NbW4MoC6 (P-6m2)

The starting structure is that of WC (P-6m2), with 1/6 of the W replaced by Nb and 1/6 of the W replaced by Mo in one ordered arrangement.

PBEsol: plane-wave DFT (VASP), gave the structure
PET-MAD-S 1.6: machine-learned potential, relaxed for itself

Computing times, on virtual CPUs of a shared server
Method | k-points | One run
PBEsol (VASP) | 13×13×2 | not given
r2SCAN (Quantum ESPRESSO) | 13×13×2 | 9.9 min on 12 CPUs
PET-MAD-S 1.6 | n/a | under 1 s on 1 CPU
One run is the wall time to compute the 12-atom cell from scratch, at fixed geometry with those k-points, plus any analysis of its bands, orbitals and charges, which differs between methods.

The density of states is a broadened average over interpolated bands, and can be 20% or more from the value at the Fermi level itself. The formation energy's elemental references include diamond-cubic C.

Hexagonal, P-6m2 (No. 187), with a = 2.917 Å, c = 17.007 Å
C 2i (2/3, 1/3, 0.0824), 2i (2/3, 1/3, 0.2478), 2i (2/3, 1/3, 0.4119)
Nb 1b (0, 0, 1/2)
Mo 1a (0, 0, 0)
W 2g (0, 0, 0.1655), 2g (0, 0, 0.3320)

At 0 K, PET-MAD-S 1.6 finds no imaginary vibration in a supercell of 48 atoms.

Property | Method and value
Formation energy (eV/atom) | PBEsol gives −0.231, PET-MAD-S 1.6 gives −0.261
Volume per atom (Å³) | PBEsol gives 10.44, PET-MAD-S 1.6 gives 10.69
Bulk modulus (GPa) | PET-MAD-S 1.6 gives 310
Density of states within 0.4 eV of E_F (states/eV per atom) | PBEsol gives 0.27

It has no band gap in PBEsol.